Rb2KTlCl4 (P2/m)

Rb2KTlCl4 was built from Rb2KTlI4 (P2/m) by replacing I by Cl.

We optimised the atoms and lattice with plane-wave HSE06 in our DFT code, keeping the symmetry. For comparison we relaxed it with r2SCAN (our DFT code), r2SCAN+SOC (our DFT code) and the machine-learned potential MACE-MPA-0.

Computing times, on virtual CPUs of a shared AMD EPYC server
Method | k-points | One run
HSE06 (our DFT code) | 3×5×3 | 38 s on 2 CPUs
r2SCAN (our DFT code) | 3×5×3 | 46 s on 1 CPU
r2SCAN+SOC (our DFT code) | 3×5×3 | 55 s on 1 CPU
MACE-MPA-0 | n/a | under 1 s on 1 CPU
One run is the wall time to compute the 8-atom cell from scratch, at fixed geometry with those k-points, plus any analysis of its bands, orbitals and charges, which differs between methods.

The crystal is monoclinic, P2/m (No. 10), with a = 8.009 Å, b = 4.630 Å, c = 8.023 Å, β = 109.4°. Its sites are K 1e (1/2, 1/2, 0); Rb 1a (0, 0, 0), 1f (0, 1/2, 1/2); Cl 2m (0.741, 0, 0.243), 2n (0.256, 1/2, 0.248); Tl 1g (1/2, 0, 1/2). Rb has 6 Cl at 3.29 to 3.33 Å; K has 6 Cl at 3.22 Å; Tl has 6 Cl at 3.25 to 3.26 Å.

Property | HSE06 | r2SCAN | r2SCAN+SOC | MACE-MPA-0
Band gap (eV) | 5.09 | 4.51 | 4.24 | n/a
Formation energy (eV/atom) | −1.826 | −1.965 | −1.943 | −1.820
Volume per atom (Å³) | 35.07 | 34.18 | 34.11 | 35.60
Bulk modulus (GPa) | n/a | n/a | n/a | 18
Harmonic-mean electron mass (m_e) | n/a | 0.667 | 0.834 | n/a
Shear modulus (GPa) | n/a | n/a | n/a | 9
Debye temperature from elasticity (K) | n/a | n/a | n/a | 171
Highest TO phonon at Γ (cm⁻¹) | 148 | 153 | n/a | 145

LDA in the program GPAW disagrees on the volume per atom, giving 30.51 Å³. Local-orbital LDA in the program CP2K disagrees on the volume per atom, giving 31.04 Å³.

At 0 K, HSE06 finds no imaginary vibration at the zone centre, though N12 in the program VASP finds it unstable, with imaginary vibration at the zone centre (down to 98i cm⁻¹).